Tetragonal MgYScPt2 from first principles

This crystal was modelled from MgLaScPt2 (I-4m2) by replacing La by Y.

The geometry is from r2SCAN (our DFT code, 500 eV cutoff) under symmetry constraints. Values from the hybrid HSE06 (our DFT code), PBEsol (our DFT code) and the machine-learned potential PET-OMat-S follow a separate relaxation.

Computing times, on virtual CPUs of a shared Intel Xeon server
Method | k-points | One run
r2SCAN (our DFT code) | 9×9×9 | 3.6 min on 1 CPU
r2SCAN (VASP) | 9×9×9 | not given
PBEsol (our DFT code) | 9×9×9 | 2.1 min on 1 CPU
revTPSS (VASP) | 9×9×9 | not given
TM (VASP) | 9×9×9 | not given
N12-SX (VASP) | 8×8×8 | not given
HSE06 (our DFT code) | 7×7×7 | 2.7 min on 4 CPUs
PET-OMat-S | n/a | under 1 s on 1 CPU
One run is the wall time to compute the 5-atom cell from scratch, at fixed geometry with those k-points, plus any analysis of its bands, orbitals and charges, which differs between methods. N12-SX (VASP) takes its exact exchange from every second k-point along each axis.

HSE06 tends to make a metal's bands too wide and its moments too large, so a GGA is often nearer to measurement. The density of states is a broadened average over interpolated bands, and can be 20% or more from the value at the Fermi level itself. The k-mesh alone can make changes of about 3% in the density of states, so its trend here is hardly resolved.

Property | r2SCAN | HSE06 | PBEsol | PET-OMat-S
Formation energy (eV/atom) | −1.034 | −1.071 | −0.911 | −0.955
Volume per atom (Å³) | 20.75 | 20.83 | 20.29 | 21.03
Bulk modulus (GPa) | n/a | n/a | 105 | 95
Density of states at E_F (states/eV per atom) | 0.67 | 0.51 | 0.70 | n/a
Highest phonon at Γ (cm⁻¹) | 345 | n/a | 347 | 334

It has no band gap in r2SCAN. It has none in N12-SX or HSE06 either.

At 0 K, r2SCAN finds no imaginary vibration at the zone centre.

The crystal is tetragonal (I-4m2). Its primitive cell in JSON:
{"lattice_angstrom": [[0.0015, -4.1264, 0.0], [-4.1264, -0.0015, 0.0], [2.0624, 2.064, -6.0933]], "species": ["Mg", "Sc", "Y", "Pt", "Pt"], "fractional": [[0.25, 0.75, 0.5], [0.75, 0.25, 0.5], [0.0, 0.0, 0.0], [0.6089, 0.6089, 0.2179], [0.3911, 0.3911, 0.7821]]}